Relaxed structures: InGaZnO4

In InGaZnO4, a fraction x of the Ga atoms was replaced by Al. Every composition used one cell of 21 atoms with 3 of these sites, and the atoms and the lattice relaxed.

In3AlGa2Zn3O12 (Cm), relaxed in PBEsol (VASP):
{"group": "Cm", "cell": {"a": 5.713, "b": 9.894, "c": 8.79, "beta": 102.51}, "sites": [["Al", "2a", 0.0465, 0.5, 0.6392], ["Ga", "4b", 0.046, 0.1667, 0.6383], ["In", "2a", 0.331, 0, 0.9887], ["In", "4b", 0.3293, 0.334, 0.9899], ["O", "2a", 0.0392, 0, 0.1146], ["O", "2a", 0.1209, 0.5, 0.8611], ["O", "2a", 0.2231, 0, 0.638], ["O", "2a", 0.4718, 0, 0.4159], ["O", "4b", 0.0378, 0.3335, 0.1147], ["O", "4b", 0.1214, 0.1669, 0.8647], ["O", "4b", 0.2073, 0.3385, 0.6375], ["O", "4b", 0.4701, 0.3334, 0.4101], ["Zn", "2a", 0.1177, 0, 0.344], ["Zn", "4b", 0.1131, 0.3348, 0.3441]]}

In3Al2GaZn3O12 (Cm), relaxed in PBEsol (VASP):
{"group": "Cm", "cell": {"a": 5.679, "b": 9.836, "c": 8.772, "beta": 102.46}, "sites": [["Al", "4b", 0.3797, 0.1666, 0.6389], ["Ga", "2a", 0.3792, 0.5, 0.6378], ["In", "2a", 0.1614, 0.5, 0.9889], ["In", "4b", 0.1634, 0.1674, 0.9878], ["O", "2a", 0.0342, 0.5, 0.638], ["O", "2a", 0.3038, 0.5, 0.4114], ["O", "2a", 0.3704, 0, 0.1148], ["O", "2a", 0.4539, 0.5, 0.8629], ["O", "4b", 0.0521, 0.1725, 0.6384], ["O", "4b", 0.3055, 0.1668, 0.4167], ["O", "4b", 0.3722, 0.3334, 0.1148], ["O", "4b", 0.4535, 0.1665, 0.8599], ["Zn", "2a", 0.4448, 0, 0.3445], ["Zn", "4b", 0.4498, 0.3318, 0.3444]]}
